Relaxed structures: YB2

Hydrostatic pressure was applied to YB2. The atoms and the lattice relaxed at each pressure.

YB2 (P6/mmm), at 4 GPa, relaxed in PBEsol (VASP):
{"group": "P6/mmm", "cell": {"a": 3.249, "c": 3.794}, "sites": [["B", "2d", "1/3", "2/3", 0.5], ["Y", "1a", 0, 0, 0]]}

YB2 (P6/mmm), at 4 GPa, relaxed in PBE (GPAW):
{"group": "P6/mmm", "cell": {"a": 3.266, "c": 3.823}, "sites": [["B", "2d", "1/3", "2/3", 0.5], ["Y", "1a", 0, 0, 0]]}

YB2 (P6/mmm), at 4 GPa, relaxed in r2SCAN (VASP):
{"group": "P6/mmm", "cell": {"a": 3.275, "c": 3.834}, "sites": [["B", "2d", "1/3", "2/3", 0.5], ["Y", "1a", 0, 0, 0]]}

YB2 (P6/mmm), at 8 GPa, relaxed in PBEsol (VASP):
{"group": "P6/mmm", "cell": {"a": 3.226, "c": 3.77}, "sites": [["B", "2d", "1/3", "2/3", 0.5], ["Y", "1a", 0, 0, 0]]}

YB2 (P6/mmm), at 8 GPa, relaxed in PBE (GPAW):
{"group": "P6/mmm", "cell": {"a": 3.243, "c": 3.797}, "sites": [["B", "2d", "1/3", "2/3", 0.5], ["Y", "1a", 0, 0, 0]]}

YB2 (P6/mmm), at 8 GPa, relaxed in r2SCAN (VASP):
{"group": "P6/mmm", "cell": {"a": 3.251, "c": 3.809}, "sites": [["B", "2d", "1/3", "2/3", 0.5], ["Y", "1a", 0, 0, 0]]}

YB2 (P6/mmm), at 12 GPa, relaxed in PBEsol (VASP):
{"group": "P6/mmm", "cell": {"a": 3.205, "c": 3.747}, "sites": [["B", "2d", "1/3", "2/3", 0.5], ["Y", "1a", 0, 0, 0]]}

YB2 (P6/mmm), at 12 GPa, relaxed in PBE (GPAW):
{"group": "P6/mmm", "cell": {"a": 3.221, "c": 3.773}, "sites": [["B", "2d", "1/3", "2/3", 0.5], ["Y", "1a", 0, 0, 0]]}

YB2 (P6/mmm), at 12 GPa, relaxed in r2SCAN (VASP):
{"group": "P6/mmm", "cell": {"a": 3.229, "c": 3.786}, "sites": [["B", "2d", "1/3", "2/3", 0.5], ["Y", "1a", 0, 0, 0]]}
